Relaxed structures: Au3In2

Biaxial strain was applied to Au3In2 in the (0001) plane. Positive strain is tensile. The atoms and the rest of the lattice relaxed, so that the only stress is the imposed one.

Au3In2 (P-3m1), unstable to distortion according to a learned potential, relaxed in PBE:
{"group": "P-3m1", "cell": {"a": 4.695, "c": 5.762}, "sites": [["Au", "1a", 0, 0, 0], ["Au", "2d", "1/3", "2/3", 0.1912], ["In", "2d", "1/3", "2/3", 0.6791]]}

Au3In2 (P-3m1), -1% biaxial strain in the (0001) plane, relaxed in PBE:
{"group": "P-3m1", "cell": {"a": 4.648, "c": 5.81}, "sites": [["Au", "1a", 0, 0, 0], ["Au", "2d", "1/3", "2/3", 0.191], ["In", "2d", "1/3", "2/3", 0.6765]]}

Au3In2 (P-3m1), +1% biaxial strain in the (0001) plane, relaxed in PBE:
{"group": "P-3m1", "cell": {"a": 4.742, "c": 5.723}, "sites": [["Au", "1a", 0, 0, 0], ["Au", "2d", "1/3", "2/3", 0.1916], ["In", "2d", "1/3", "2/3", 0.6813]]}

Au3In2 (P-3m1), +2% biaxial strain in the (0001) plane, relaxed in PBE:
{"group": "P-3m1", "cell": {"a": 4.789, "c": 5.686}, "sites": [["Au", "1a", 0, 0, 0], ["Au", "2d", "1/3", "2/3", 0.1919], ["In", "2d", "1/3", "2/3", 0.6832]]}

Au3In2 (P-3m1), +2% biaxial strain in the (0001) plane, other dimensions held, relaxed in PBE:
{"group": "P-3m1", "cell": {"a": 4.789, "c": 5.762}, "sites": [["Au", "1a", 0, 0, 0], ["Au", "2d", "1/3", "2/3", 0.1947], ["In", "2d", "1/3", "2/3", 0.6852]]}
